Computed properties of La3MnSb5 (P63/mcm)

La3MnSb5 was built from La3TiSb5 (P63/mcm) by replacing Ti by Mn.

We optimised the atoms and lattice with plane-wave PBEsol in VASP, keeping the symmetry. We then ran the hybrid HSE06 (VASP) on the result. For comparison we relaxed it with the machine-learned potential PET-OMat-S.

Computing times, on virtual CPUs of a shared Intel Xeon server
Method | k-points | One run
PBEsol (VASP) | 4×4×5 | not given
r2SCAN (VASP) | 4×4×5 | not given
HSE06 (VASP) | 4×4×6 | not given
PET-OMat-S | n/a | under 1 s on 1 CPU
PBEsol+DMFT (w2dynamics) | 6×4×4 | 21 min on 8 CPUs
One run is the wall time to compute the 18-atom cell from scratch, at fixed geometry with those k-points, plus any analysis of its bands, orbitals and charges, which differs between methods. HSE06 (VASP) takes its exact exchange from every second k-point along each axis. DMFT's k-points and times are for primitive cells, which can have fewer atoms, and one run covers its bands and all the iterations of its loop.

The formation energy's elemental references include antiferromagnetic fcc Mn. HSE06 tends to make a metal's bands too wide and its moments too large, so a GGA is often nearer to measurement. The density of states is a broadened average over interpolated bands, and can be 20% or more from the value at the Fermi level itself. The spins were started parallel, and another order may lie lower.

The crystal is hexagonal (P63/mcm). Its primitive cell in fractional coordinates:
a, b, c = 9.405, 9.405, 6.185 Å; α, β, γ = 90°, 90°, 120°
Mn 0 0 0
Mn 0 0 0.5
Sb 0.3333 0.6667 0
Sb 0.6667 0.3333 0
Sb 0.6667 0.3333 0.5
Sb 0.3333 0.6667 0.5
Sb 0.755 0 0.25
Sb 0.245 0 0.75
Sb 0.755 0.755 0.75
Sb 0.245 0.245 0.25
Sb 0 0.755 0.25
Sb 0 0.245 0.75
La 0.3817 0 0.25
La 0.6183 0 0.75
La 0.3817 0.3817 0.75
La 0.6183 0.6183 0.25
La 0 0.3817 0.25
La 0 0.6183 0.75

At 0 K, PET-OMat-S finds a vibration that is very soft or unstable.

Property | Method and value
Formation energy (eV/atom) | PBEsol gives −0.849, PET-OMat-S gives −0.841
Spin moment per atom (μB) | PBEsol gives 0.37, HSE06 gives 0.41
Volume per atom (Å³) | PBEsol gives 26.32, PET-OMat-S gives 27.82
Bulk modulus (GPa) | PET-OMat-S gives 45
Density of states within 0.4 eV of E_F (states/eV per atom) | PBEsol gives 0.51, HSE06 gives 0.35

It has no band gap in PBEsol, and the states at the Fermi level are mainly Sb p and Mn d. It has none in HSE06 either. Dynamical mean-field theory (PBEsol+DMFT in w2dynamics; U = 6 eV and J = 0.76 eV on Mn d; a static U of 2 eV on Sb p; no 4f states) describes the paramagnet at 600 K. Such results depend on U and J, and some true Mott insulators stay metals. The paramagnet is a bad metal, in which d electrons of Mn scatter too strongly to form quasiparticles, so it has no mass enhancement. It has unscreened d moments of up to 3.3 μB.